Relaxed structures: MgIn2O4

In MgIn2O4 at 10 GPa, every In atom was replaced by Al or Ga. Each began in the structure of MgIn2O4, and the atoms and the lattice relaxed at 10 GPa within its symmetry.

MgAl2O4 (Fd-3m), at 10 GPa, relaxed in PBEsol (VASP):
{"group": "Fd-3m", "origin": 2, "cell": {"a": 7.979}, "sites": [["Al", "16d", 0, 0, 0.5], ["Mg", "8a", 0.125, 0.125, 0.125], ["O", "32e", 0.013, 0.013, 0.737]]}

MgGa2O4 (Fd-3m), at 10 GPa, relaxed in PBEsol (VASP):
{"group": "Fd-3m", "origin": 2, "cell": {"a": 8.225}, "sites": [["Ga", "16d", 0, 0, 0.5], ["Mg", "8a", 0.125, 0.125, 0.125], ["O", "32e", 0.0104, 0.0104, 0.7396]]}
